Hf4S5Te3 (Pm)

The starting structure is that of HfS2 (P-3m1), with 3/8 of the S replaced by Te in one ordered arrangement.

PBE+D3(BJ): plane-wave DFT (VASP), gave the structure

Computing times, on virtual CPUs of a shared server
Method | k-points | One run
PBE+D3(BJ) (VASP) | 5×8×3 | 2.7 min on 6 CPUs
One run is the wall time to compute the 12-atom cell from scratch, at fixed geometry with those k-points, plus any analysis of its bands, orbitals and charges, which differs between methods.

The density of states is a broadened average over interpolated bands, and can be 20% or more from the value at the Fermi level itself. The formation energy's elemental references include the S8 molecule.

The crystal is monoclinic (Pm). Its primitive cell in extended XYZ format, in Å:
12
Lattice="0 -0.2701 6.3856 -3.7029 0 0 0 -12.5024 -0.0004" pbc="T T T"
S -1.851 -1.366 1.95
S 0 -11.021 0.954
S -1.851 -5.062 4.424
S -1.851 -11.177 4.204
S 0 -7.941 5.432
Te 0 -4.467 1.302
Te -1.851 -8.235 2.172
Te 0 -2.01 5.088
Hf -1.851 -12.641 6.29
Hf -1.851 -6.306 0.053
Hf 0 -12.494 3.024
Hf 0 -6.419 3.418

Formation energy (eV/atom): PBE+D3(BJ) gives −1.353
Volume per atom (Å³): PBE+D3(BJ) gives 24.64
Density of states within 0.4 eV of E_F (states/eV per atom): PBE+D3(BJ) gives 0.15

It has no band gap in PBE+D3(BJ), and the states at the Fermi level are mainly Hf d and Te p.